Relaxed structures: LaAuZn2Si

Films of LaAuZn2Si were cut with (010) or (100) faces. Each has the bulk's composition, and bare surfaces. Indices refer to the conventional cell of the ordered crystal (Imm2). On the tetragonal axes of the simpler crystal in which Zn and Au aren't told apart, (010) is of the type {100} and (100) is of the type {100}. The in-plane lattice was held at the bulk's, and all atoms relaxed.

The (010) surface of LaAuZn2Si (Imm2), 12.7 Å film, relaxed in r2SCAN:
30
Lattice="10.5875 0 0 0 4.2588 0 0 0 23.6138" pbc="T T F"
Zn 7.937 0 6.24
Zn 1.026 2.129 6.276
La 5.448 2.129 6.527
Si 9.038 2.129 6.453
Au 2.536 0 6.655
Si 4.233 0 8.502
Zn 6.643 0 8.529
La 10.514 0 8.473
Zn 2.724 2.129 8.562
Au 8.062 2.129 8.773
Au 2.799 0 10.591
Zn 1.27 2.129 10.695
Zn 7.989 0 10.762
La 5.394 2.129 10.762
Si 9.428 2.129 10.835
Si 4.134 0 12.779
La 0.1 0 12.852
Zn 6.563 0 12.919
Zn 2.695 2.129 12.851
Au 8.092 2.129 13.023
Au 2.768 0 14.841
Zn 8.018 0 15.052
Zn 1.349 2.129 15.085
La 5.221 2.129 15.14
Si 9.527 2.129 15.111
Au 7.83 2.129 16.959
La 0.154 0 17.087
Si 3.745 0 17.161
Zn 6.32 0 17.338
Zn 2.643 2.129 17.374

The (010) surface of LaAuZn2Si (Imm2), 12.7 Å film, relaxed in PBEsol:
30
Lattice="10.532 0 0 0 4.2161 0 0 0 23.6138" pbc="T T F"
Zn 7.886 0 6.325
Zn 1.018 2.108 6.359
Si 9.003 2.108 6.501
La 5.403 2.108 6.6
Au 2.536 0 6.735
La 10.453 0 8.526
Si 4.225 0 8.558
Zn 6.607 0 8.571
Zn 2.715 2.108 8.606
Au 8.023 2.108 8.802
Au 2.779 0 10.614
Zn 1.257 2.108 10.709
Zn 7.95 0 10.778
La 5.354 2.108 10.763
Si 9.387 2.108 10.848
Si 4.121 0 12.766
Zn 2.684 2.108 12.836
La 0.088 0 12.85
Zn 6.523 0 12.905
Au 8.045 2.108 13
Au 2.757 0 14.811
Zn 7.981 0 15.008
Zn 1.341 2.108 15.043
La 5.187 2.108 15.087
Si 9.491 2.108 15.056
Au 7.802 2.108 16.879
La 0.137 0 17.014
Si 3.737 0 17.112
Zn 6.284 0 17.255
Zn 2.62 2.108 17.288

The (100) surface of LaAuZn2Si (Imm2), 12.7 Å film, relaxed in r2SCAN:
30
Lattice="4.2899 0 0 0 10.5875 0 0 0 23.5599" pbc="T T F"
Zn 2.145 1.025 6.402
Au 0 7.981 6.366
La 2.145 5.573 6.493
Si 2.145 9.078 6.508
Zn 0 2.539 6.572
Au 2.145 2.758 8.473
Si 0 4.195 8.466
La 0 10.486 8.54
Zn 0 6.612 8.596
Zn 2.145 7.994 8.778
Zn 2.145 1.269 10.638
Zn 0 2.706 10.604
La 2.145 5.349 10.706
Au 0 8.04 10.761
Si 2.145 9.433 10.813
Si 0 4.14 12.747
Au 2.145 2.747 12.799
La 0 0.055 12.854
Zn 0 6.563 12.922
Zn 2.145 7.999 12.956
Zn 0 2.701 14.782
Zn 2.145 1.319 14.964
La 2.145 5.193 15.02
Au 0 8.052 15.087
Si 2.145 9.489 15.093
Zn 2.145 7.833 16.988
La 0 0.28 17.067
Si 0 3.784 17.052
Au 2.145 2.688 17.194
Zn 0 6.318 17.157

The (100) surface of LaAuZn2Si (Imm2), 12.7 Å film, relaxed in PBEsol:
30
Lattice="4.2354 0 0 0 10.532 0 0 0 23.5599" pbc="T T F"
Au 0 7.913 6.418
Zn 2.118 1.013 6.472
La 2.118 5.539 6.548
Si 2.118 9.037 6.542
Zn 0 2.522 6.646
Au 2.118 2.761 8.506
Si 0 4.192 8.52
Zn 0 6.583 8.642
La 0 10.413 8.566
Zn 2.118 7.951 8.799
Zn 2.118 1.258 10.634
Zn 0 2.697 10.619
La 2.118 5.318 10.719
Au 0 8.004 10.791
Si 2.118 9.393 10.818
Si 0 4.127 12.742
La 0 0.052 12.841
Au 2.118 2.738 12.769
Zn 0 6.524 12.926
Zn 2.118 7.963 12.941
Zn 0 2.685 14.761
Zn 2.118 1.317 14.918
La 2.118 5.147 14.994
Si 2.118 9.458 15.04
Au 0 8.027 15.053
Zn 2.118 7.788 16.914
La 0 0.273 17.012
Si 0 3.771 17.018
Au 2.118 2.647 17.142
Zn 0 6.279 17.088
